Relaxed structures: KNaBi2Hf4O12

Biaxial strain was applied to KNaBi2Hf4O12 in the (100) plane. Positive strain is tensile. Indices refer to the conventional cell of the ordered crystal (Pmm2). The atoms and the rest of the lattice relaxed, so that the only stress is the imposed one.

KNaBi2Hf4O12 (Pmm2), -1% biaxial strain in the (100) plane, relaxed in PBEsol (VASP):
{"group": "Pmm2", "cell": {"a": 5.776, "b": 8.126, "c": 5.831}, "sites": [["Bi", "1b", 0, 0.5, 0.9177], ["Bi", "1d", 0.5, 0.5, 0.4152], ["Hf", "2g", 0, 0.2452, 0.4973], ["Hf", "2h", 0.5, 0.2445, 0.9992], ["K", "1c", 0.5, 0, 0.4958], ["Na", "1a", 0, 0, 0.9399], ["O", "1a", 0, 0, 0.5184], ["O", "1b", 0, 0.5, 0.5453], ["O", "1c", 0.5, 0, 0.0105], ["O", "1d", 0.5, 0.5, 0.0397], ["O", "4i", 0.2325, 0.2704, 0.7805], ["O", "4i", 0.2663, 0.2756, 0.2795]]}

KNaBi2Hf4O12 (Pmm2), -0.5% biaxial strain in the (100) plane, relaxed in PBEsol (VASP):
{"group": "Pmm2", "cell": {"a": 5.753, "b": 8.167, "c": 5.86}, "sites": [["Bi", "1b", 0, 0.5, 0.9156], ["Bi", "1d", 0.5, 0.5, 0.4131], ["Hf", "2g", 0, 0.2449, 0.4982], ["Hf", "2h", 0.5, 0.2442, 0.0001], ["K", "1c", 0.5, 0, 0.4958], ["Na", "1a", 0, 0, 0.9387], ["O", "1a", 0, 0, 0.5189], ["O", "1b", 0, 0.5, 0.5452], ["O", "1c", 0.5, 0, 0.0098], ["O", "1d", 0.5, 0.5, 0.0399], ["O", "4i", 0.2329, 0.2706, 0.7807], ["O", "4i", 0.2659, 0.2754, 0.2798]]}

KNaBi2Hf4O12 (Pmm2), +0.5% biaxial strain in the (100) plane, relaxed in PBEsol (VASP):
{"group": "Pmm2", "cell": {"a": 5.707, "b": 8.249, "c": 5.919}, "sites": [["Bi", "1b", 0, 0.5, 0.9113], ["Bi", "1d", 0.5, 0.5, 0.4089], ["Hf", "2g", 0, 0.2443, 0.5], ["Hf", "2h", 0.5, 0.2434, 0.0019], ["K", "1c", 0.5, 0, 0.4957], ["Na", "1a", 0, 0, 0.9359], ["O", "1a", 0, 0, 0.5199], ["O", "1b", 0, 0.5, 0.545], ["O", "1c", 0.5, 0, 0.0092], ["O", "1d", 0.5, 0.5, 0.0404], ["O", "4i", 0.2338, 0.2707, 0.7811], ["O", "4i", 0.2652, 0.275, 0.2803]]}

KNaBi2Hf4O12 (Pmm2), +1% biaxial strain in the (100) plane, relaxed in PBEsol (VASP):
{"group": "Pmm2", "cell": {"a": 5.685, "b": 8.29, "c": 5.949}, "sites": [["Bi", "1b", 0, 0.5, 0.9092], ["Bi", "1d", 0.5, 0.5, 0.4068], ["Hf", "2g", 0, 0.244, 0.5008], ["Hf", "2h", 0.5, 0.243, 0.0027], ["K", "1c", 0.5, 0, 0.4955], ["Na", "1a", 0, 0, 0.9344], ["O", "1a", 0, 0, 0.5204], ["O", "1b", 0, 0.5, 0.545], ["O", "1c", 0.5, 0, 0.0091], ["O", "1d", 0.5, 0.5, 0.0406], ["O", "4i", 0.2342, 0.2707, 0.7813], ["O", "4i", 0.2649, 0.2749, 0.2806]]}

KNaBi2Hf4O12 (Pmm2), +1% biaxial strain in the (100) plane, other dimensions held, relaxed in PBEsol (VASP):
{"group": "Pmm2", "cell": {"a": 5.73, "b": 8.29, "c": 5.949}, "sites": [["Bi", "1b", 0, 0.5, 0.9089], ["Bi", "1d", 0.5, 0.5, 0.4066], ["Hf", "2g", 0, 0.2443, 0.5002], ["Hf", "2h", 0.5, 0.2433, 0.0021], ["K", "1c", 0.5, 0, 0.4948], ["Na", "1a", 0, 0, 0.9337], ["O", "1a", 0, 0, 0.52], ["O", "1b", 0, 0.5, 0.5451], ["O", "1c", 0.5, 0, 0.0085], ["O", "1d", 0.5, 0.5, 0.041], ["O", "4i", 0.2339, 0.2707, 0.7819], ["O", "4i", 0.2652, 0.2748, 0.2812]]}
